Crystal record: NaFe2S4 (P2/m)

This crystal was modelled from NaCr2S4 (P2/m) by replacing Cr by Fe.

How was it computed?
The geometry is from PBE (VASP, 500 eV cutoff) under symmetry constraints. Values from the machine-learned potential MACE-MPA-0 follow a separate relaxation.

Computing times, on virtual CPUs of a shared Intel Xeon (Granite Rapids) server
Method | k-points | One run
PBE (VASP) | 7×11×6 | not given
HSE06 (our DFT code) | 4×6×3 | 7.6 min on 6 CPUs
MACE-MPA-0 | n/a | under 1 s on 1 CPU
One run is the wall time to compute the 7-atom cell from scratch, at fixed geometry with those k-points, plus any analysis of its bands, orbitals and charges, which differs between methods.

A machine-learned potential finds that this structure, once disturbed, distorts and gains at least 13 meV per atom. The density of states is a broadened average over interpolated bands, and can be 20% or more from the value at the Fermi level itself. The formation energy's elemental references include the S8 molecule. Bulk NaFe2S4 was computed with parallel spins. At its relaxed geometry under PBE, one antiparallel start ends about 65 meV per magnetic atom higher, and no other order was tried.

Where are the atoms?
The crystal is monoclinic (P2/m). Its primitive cell in extended XYZ format, in Å:
7
Lattice="5.637 0 -0.0168 0 3.3931 0 -0.0406 0 6.8129" pbc="T T T"
Na -0.02 0 3.406
S 1.922 0 1.242
S 4.73 1.697 1.231
S 0.866 1.697 5.565
S 3.675 0 5.554
Fe 2.819 1.697 -0.008
Fe 0 0 0

What does the calculation predict?
Property | Method and value
Formation energy (eV/atom) | PBE gives −0.530, MACE-MPA-0 gives −0.539
Spin moment per atom (μB) | PBE gives 0.43
Volume per atom (Å³) | PBE gives 18.62, MACE-MPA-0 gives 18.31
Bulk modulus (GPa) | MACE-MPA-0 gives 41
Density of states at E_F (states/eV per atom) | PBE gives 0.74

It has no band gap in PBE, and the states at the Fermi level are mainly Fe d.

What is known of its stability?
At 0 K, MACE-MPA-0 finds it unstable, with imaginary vibration at the zone centre (down to 104i cm⁻¹).